Relaxed structures: CoAgAl2

Films of CoAgAl2 with (110) faces were cut to different thicknesses. Each has the bulk's composition, and bare surfaces. Indices refer to the conventional cell of the ordered crystal (P4/mmm). The in-plane lattice was held at the bulk's, and all atoms relaxed.

The (110) surface of CoAgAl2 (P4/mmm), 4.0 Å film, spin-polarized, relaxed in PBEsol:
8
Lattice="6.6871 0 0 0 4.036 0 0 0 15.0151" pbc="T T F"
Ag 3.344 2.018 6.44
Al 1.403 0 6.52
Al 5.284 0 6.52
Co 0 2.018 6.542
Co 0 0 8.473
Al 1.403 2.018 8.495
Al 5.284 2.018 8.495
Ag 3.344 0 8.575

The (110) surface of CoAgAl2 (P4/mmm), 6.0 Å film, spin-polarized, relaxed in PBEsol:
12
Lattice="6.6871 0 0 0 4.036 0 0 0 17.0302" pbc="T T F"
Ag 3.344 2.018 6.444
Al 1.379 0 6.45
Al 5.308 0 6.45
Co 0 2.018 6.606
Co 0 0 8.515
Ag 3.344 0 8.515
Al 1.408 2.018 8.515
Al 5.279 2.018 8.515
Co 0 2.018 10.424
Al 1.379 0 10.58
Al 5.308 0 10.58
Ag 3.344 2.018 10.587

The (110) surface of CoAgAl2 (P4/mmm), 8.1 Å film, spin-polarized, relaxed in PBEsol:
16
Lattice="6.6871 0 0 0 4.036 0 0 0 19.0453" pbc="T T F"
Al 1.346 0 6.419
Al 5.341 0 6.419
Ag 3.344 2.018 6.446
Co 0 2.018 6.637
Ag 3.344 0 8.504
Al 1.4 2.018 8.496
Al 5.287 2.018 8.496
Co 0 0 8.569
Al 1.4 0 10.549
Al 5.287 0 10.549
Co 0 2.018 10.477
Ag 3.344 2.018 10.541
Co 0 0 12.408
Ag 3.344 0 12.599
Al 1.346 2.018 12.626
Al 5.341 2.018 12.626

The (110) surface of CoAgAl2 (P4/mmm), 8.1 Å film, spin-polarized, relaxed in r2SCAN (doubtful):
16
Lattice="6.6882 0 0 0 4.0606 0 0 0 19.0453" pbc="T T F"
Ag 3.344 2.03 6.419
Al 1.405 0 6.465
Al 5.283 0 6.465
Co 0 2.03 6.512
Co 0 0 8.536
Ag 3.344 0 8.507
Al 1.384 2.03 8.495
Al 5.305 2.03 8.495
Co 0 2.03 10.509
Ag 3.344 2.03 10.539
Al 1.384 0 10.55
Al 5.305 0 10.55
Co 0 0 12.533
Ag 3.344 0 12.626
Al 1.405 2.03 12.581
Al 5.283 2.03 12.581
